Trigonal SrCo2Mn2O8 from first principles

The starting structure is that of BaNi2V2O8 (R-3), with Ni replaced by Co, V replaced by Mn, and Ba replaced by Sr.

Method
VASP relaxed the atoms and the lattice in PBE+U, with PBE PAW potentials (O, Mn_pv, Co, Sr_sv), a 520 eV cutoff, Gaussian smearing of 0.05 eV, U = 3.9 eV on Mn d, U = 3.32 eV on Co d and 6×6×6 k-points along the computed cell's own vectors. r2SCAN was run once at that geometry, with no U, from the same starting spins. The spins are collinear and spin–orbit coupling is left out, so no moment has an orbital part. An atom's moment is the part within a sphere round it, so the atoms' moments needn't add up to the cell's. In a test, such moments on V to Ni lay typically 0.2 to 0.4 μB from measured ordered moments. In a test, a search of spin orders like the one below ended with antiparallel spins for three in four known antiferromagnets, and with parallel ones for seven in eight ferromagnets.

Computing times, on virtual CPUs of a shared Intel Xeon server
Method | k-points | Work | Runs | Total CPU time
PBE+U (VASP) | 6×6×6 | 1 cell of 13 atoms, relaxed | 20 | 15 h
r2SCAN (VASP) | 6×6×6 | 1 cell of 13 atoms, fixed geometry | 1 | 40 min
A total includes any relaxation, mostly from another method's geometry, and further runs for band edges, spin states, other properties or references, whose cells and meshes can differ.

The PBE+U formation energy is against the pure elements, each relaxed by the same method but with no U on Mn or Co. It includes the fitted corrections of Wang et al. (2021) that the Materials Project uses: −0.687 eV for each O, −1.668 eV for each Mn and −1.638 eV for each Co. In a test on known compounds, such values lay typically 0.05 eV per atom from measured enthalpies, and over 0.18 in one case of ten. It doesn't show whether the crystal is stable against other compounds.

Results
Net spin moment of the 13-atom cell: PBE+U gives 0.00 μB, r2SCAN gives 0.00 μB
Formation energy: PBE+U gives −1.710 eV/atom
Volume: PBE+U gives 12.22 Å³ per atom

In PBE+U the state given has antiparallel spins that cancel, and a gap at the computed k-points. Its spins started with sizes of 5 μB on Mn and 4 μB on Co. The crystal was first relaxed from a start with parallel spins, and two other patterns of signs were then tried at that geometry. The lower lay 44 meV per atom of Co or Mn below the first state, so it was relaxed in its turn and is the one given. The first had parallel spins, with a net moment of 10.00 μB for this cell. An order that wasn't tried may lie lower. The same was done from low starting moments on Co, which ended 27 meV per atom higher, with no moment on Co. The relaxation kept the symmetry of the atoms and their starting spins. Any distortions of under 0.02 Å were then averaged out.

Structure
The crystal is trigonal (R-3). Its 13-atom cell in fractional coordinates:
a, b, c = 5.035, 5.035, 7.797 Å; α, β, γ = 90°, 108.84°, 120°
O 0.688 0.344 0.032
O 0.312 0.656 0.968
O 0.9086 0.1233 0.3345
O 0.5492 0.4259 0.3345
O 0.2111 0.7853 0.3345
O 0.0914 0.8767 0.6655
O 0.4508 0.5741 0.6655
O 0.7889 0.2147 0.6655
Mn 0.8408 0.4204 0.2612
Mn 0.1592 0.5796 0.7388
Co 0.6525 0.8263 0.4788
Co 0.3475 0.1737 0.5212
Sr 0 0 0

Spin moments in μB, in the same order of atoms:
PBE+U: −0.04 0.04 −0.03 −0.03 −0.03 0.03 0.03 0.03 2.06 −2.06 −2.66 2.66 0.00
r2SCAN: 0.03 −0.03 0.01 0.01 0.01 −0.01 −0.01 −0.01 1.82 −1.82 −2.59 2.59 0.00